Computed properties of Sn2GeSi (Pm)

The starting structure is that of Ge (Fd-3m), with 1/2 of the Ge replaced by Sn and 1/4 of the Ge replaced by Si in one ordered arrangement.

The geometry is from PBE (VASP, 500 eV cutoff) under symmetry constraints. Values from the machine-learned potential SevenNet-0 follow a separate relaxation.

Computing times, on virtual CPUs of a shared server
Method | k-points | One run
PBE (VASP) | 4×7×3 | 4 min on 4 CPUs
SevenNet-0 | n/a | under 1 s on 1 CPU
One run is the wall time to compute the 12-atom cell from scratch, at fixed geometry with those k-points, plus any analysis of its bands, orbitals and charges, which differs between methods.

The density of states is a broadened average over interpolated bands, and can be 20% or more from the value at the Fermi level itself. The k-mesh alone can make changes of about 3% in the density of states, so its trend here is hardly resolved.

Property | Method and value
Formation energy (eV/atom) | PBE gives 0.095, SevenNet-0 gives 0.103
Volume per atom (Å³) | PBE gives 28.90, SevenNet-0 gives 28.77
Bulk modulus (GPa) | SevenNet-0 gives 48
Density of states within 0.4 eV of E_F (states/eV per atom) | PBE gives 0.09

It has no band gap in PBE.

At 0 K, SevenNet-0 finds no imaginary vibration in a supercell of 24 atoms. In PBE it is unstable against its elements.

The crystal is monoclinic (Pm). Its primitive cell in extended XYZ format, in Å:
12
Lattice="0 7.5124 0 4.3378 0 0 0 -0.0419 -10.6432" pbc="T T T"
Si 0 2.595 -3.549
Si 2.169 3.902 -0.121
Si 2.169 6.123 -0.963
Ge 0 4.973 -4.237
Ge 0 7.429 -8.042
Ge 2.169 6.142 -3.417
Sn 0 7.367 -0.08
Sn 0 2.618 -0.933
Sn 0 5.052 -6.927
Sn 2.169 1.253 -4.307
Sn 2.169 1.161 -7.171
Sn 2.169 3.783 -8.148